Computed properties of Ge3Se2Te (P21/m)

The starting structure is a calculated one from the Alexandria database (agm005859631).

How was it computed?
Structure relaxed by PBEsol in our DFT code.

Computing times, on virtual CPUs of a shared AMD EPYC server
Method | k-points | One run
PBEsol (our DFT code) | 4×7×3 | 63 s on 1 CPU
r2SCAN (GPAW) | 4×7×3 | not given
One run is the wall time to compute the 12-atom cell from scratch, at fixed geometry with those k-points, plus any analysis of its bands, orbitals and charges, which differs between methods.

Where are the atoms?
The crystal is monoclinic (P21/m). Its primitive cell in extended XYZ format, in Å:
12
Lattice="6.8442 0 -0.0509 0 3.9573 0 -2.1992 0 10.5168" pbc="T T T"
Ge 0.4 2.968 1.728
Ge 4.245 0.989 8.738
Ge 0.539 2.968 5.34
Ge 4.106 0.989 5.126
Ge 0.478 2.968 8.972
Ge 4.167 0.989 1.494
Se 5.14 2.968 -0.013
Se -0.495 0.989 10.479
Se 5.216 2.968 7.225
Se -0.571 0.989 3.241
Te 2.886 2.968 3.55
Te 1.759 0.989 6.916

What does the calculation predict?
Property | PBEsol
Formation energy (eV/atom) | −0.146
Volume per atom (Å³) | 23.70

It has no band gap in PBEsol. The machine-learned potential PET-MAD-S 1.6 has no result, as its cell changes shape by over a third as it relaxes.